Computed properties of Sn7Ge6Si3 (Pm)

The starting structure is that of Sn (Fd-3m), with 3/16 of the Sn replaced by Si and 3/8 of the Sn replaced by Ge in one ordered arrangement.

Our DFT code relaxed the cell in r2SCAN, with our DFT code's soft PAW datasets, plane waves to 500 eV, Gaussian smearing of 0.1 eV. A copy was also relaxed with the machine-learned potential SevenNet-l3i5 and the hybrid HISS (our DFT code).

Computing times, on virtual CPUs of a shared AMD EPYC server
Method | k-points | One run
r2SCAN (our DFT code) | 6×8×2 | 2.3 min on 2 CPUs
r2SCAN (VASP) | 6×8×2 | not given
TM (VASP) | 6×8×2 | not given
r2SCAN+rVV10 (our DFT code) | 6×8×2 | 86 s on 2 CPUs
HSE06 (our DFT code) | 6×8×2 | 1.9 min on 12 CPUs
HISS (our DFT code) | 6×8×2 | 2.1 min on 12 CPUs
SevenNet-l3i5 | n/a | under 1 s on 1 CPU
One run is the wall time to compute the 16-atom cell from scratch, at fixed geometry with those k-points, plus any analysis of its bands, orbitals and charges, which differs between methods.

HISS is a doubly range-separated hybrid on PBE, with exact exchange only at middle range.

Formation energy (eV/atom): r2SCAN gives 0.099, SevenNet-l3i5 gives 0.058
Volume per atom (Å³): r2SCAN gives 27.24, SevenNet-l3i5 gives 27.61, HISS gives 26.67
Bulk modulus (GPa): SevenNet-l3i5 gives 55

It has no band gap in r2SCAN. It has none in HSE06 or HISS either.

At 0 K, SevenNet-l3i5 finds no imaginary vibration in a supercell of 64 atoms. In r2SCAN it is unstable against its elements.

Monoclinic, Pm (No. 6), with a = 5.954 Å, b = 4.236 Å, c = 17.277 Å, β = 90.0°
Si 1a (0.496, 0, 0.9810), 1a (0.239, 0, 0.8744), 1b (0.737, 1/2, 0.7651)
Ge 1b (0.723, 1/2, 0.9804), 1b (0.004, 1/2, 0.8723), 1a (0.508, 0, 0.7662), 1a (0.268, 0, 0.6484), 1b (0.764, 1/2, 0.5178), 1a (0.264, 0, 0.0956)
Sn 1b (0.006, 1/2, 0.6456), 1a (0.507, 0, 0.5190), 1b (0.975, 1/2, 0.3850), 1a (0.268, 0, 0.3780), 1a (0.473, 0, 0.2310), 1b (0.767, 1/2, 0.2401), 1b (0.003, 1/2, 0.1000)